Relaxed structures: MgTeMoO6

Sheets with different numbers of (001) layers were taken from layered MgTeMoO6, stacked as in the bulk. Each sheet stands free in vacuum, and its atoms and in-plane lattice relaxed.

MgTeMoO6 (P21212), relaxed in rVV10:
{"group": "P2_12_12", "cell": {"a": 5.078, "b": 5.349, "c": 8.913}, "sites": [["Mg", "2a", 0, 0, 0.0319], ["Mo", "2b", 0, 0.5, 0.6863], ["O", "4c", 0.1505, 0.2832, 0.5699], ["O", "4c", 0.2239, 0.6715, 0.1053], ["O", "4c", 0.236, 0.1701, 0.2081], ["Te", "2b", 0, 0.5, 0.2468]]}

A sheet of MgTeMoO6 (P21212), 1 layer, relaxed in r2SCAN+rVV10:
18
Lattice="5.2751 0 0 0 4.9883 0 0 0 20.6665" pbc="T T F"
O 4.136 1.744 6.557
O 1.139 3.244 6.557
Mo 0 2.494 7.577
Te 2.638 0 8.165
O 0.915 1.155 8.493
O 4.361 3.833 8.493
O 3.534 1.119 9.399
O 1.742 3.869 9.399
Mg 0 0 10.04
Mg 2.638 2.494 10.626
O 0.896 1.375 11.267
O 4.379 3.613 11.267
O 3.552 1.339 12.173
O 1.723 3.649 12.173
Te 0 2.494 12.502
Mo 2.638 0 13.089
O 1.498 0.75 14.11
O 3.777 4.238 14.11

A sheet of MgTeMoO6 (P21212), 1 layer, relaxed in rVV10:
18
Lattice="5.3703 0 0 0 5.0349 0 0 0 20.6665" pbc="T T F"
O 4.206 1.75 6.487
O 1.164 3.285 6.487
Mo 0 2.517 7.508
Te 2.685 0 8.141
O 0.912 1.171 8.45
O 4.459 3.864 8.45
O 3.599 1.132 9.404
O 1.771 3.903 9.404
Mg 0 0 10.029
Mg 2.685 2.517 10.637
O 0.914 1.385 11.262
O 4.456 3.65 11.262
O 3.597 1.346 12.217
O 1.773 3.689 12.217
Te 0 2.517 12.525
Mo 2.685 0 13.158
O 1.521 0.768 14.18
O 3.849 4.267 14.18

A sheet of MgTeMoO6 (P21212), 2 layers, relaxed in r2SCAN+rVV10:
36
Lattice="5.2647 0 0 0 5.004 0 0 0 29.5792" pbc="T T F"
O 4.126 1.754 6.602
O 1.139 3.25 6.602
Mo 0 2.502 7.624
Te 2.632 0 8.204
O 0.914 1.16 8.538
O 4.35 3.844 8.538
O 3.529 1.121 9.437
O 1.736 3.883 9.437
Mg 0 0 10.086
Mg 2.632 2.502 10.659
O 0.898 1.383 11.31
O 4.367 3.621 11.31
O 3.543 1.329 12.2
O 1.721 3.675 12.2
Te 0 2.502 12.545
Mo 2.632 0 13.123
O 1.493 0.751 14.151
O 3.772 4.253 14.151
O 4.125 1.751 15.428
O 1.14 3.253 15.428
Mo 0 2.502 16.456
Te 2.632 0 17.034
O 0.911 1.173 17.379
O 4.354 3.831 17.379
O 3.53 1.119 18.269
O 1.734 3.885 18.269
Mg 0 0 18.921
Mg 2.632 2.502 19.493
O 0.896 1.381 20.142
O 4.368 3.623 20.142
O 3.547 1.342 21.041
O 1.718 3.662 21.041
Te 0 2.502 21.375
Mo 2.632 0 21.955
O 1.494 0.748 22.977
O 3.771 4.256 22.977

A sheet of MgTeMoO6 (P21212), 2 layers, relaxed in rVV10:
36
Lattice="5.3595 0 0 0 5.0569 0 0 0 29.5792" pbc="T T F"
O 4.197 1.762 6.486
O 1.163 3.295 6.486
Mo 0 2.528 7.509
Te 2.68 0 8.13
O 0.912 1.178 8.447
O 4.447 3.879 8.447
O 3.595 1.135 9.391
O 1.765 3.922 9.391
Mg 0 0 10.028
Mg 2.68 2.528 10.616
O 0.916 1.394 11.258
O 4.443 3.663 11.258
O 3.589 1.337 12.185
O 1.77 3.72 12.185
Te 0 2.528 12.521
Mo 2.68 0 13.13
O 1.519 0.766 14.164
O 3.84 4.29 14.164
O 4.199 1.762 15.415
O 1.16 3.295 15.415
Mo 0 2.528 16.45
Te 2.68 0 17.058
O 0.909 1.191 17.394
O 4.45 3.866 17.394
O 3.596 1.135 18.321
O 1.764 3.922 18.321
Mg 0 0 18.963
Mg 2.68 2.528 19.551
O 0.915 1.394 20.189
O 4.445 3.663 20.189
O 3.592 1.35 21.132
O 1.767 3.707 21.132
Te 0 2.528 21.449
Mo 2.68 0 22.07
O 1.517 0.766 23.093
O 3.842 4.29 23.093
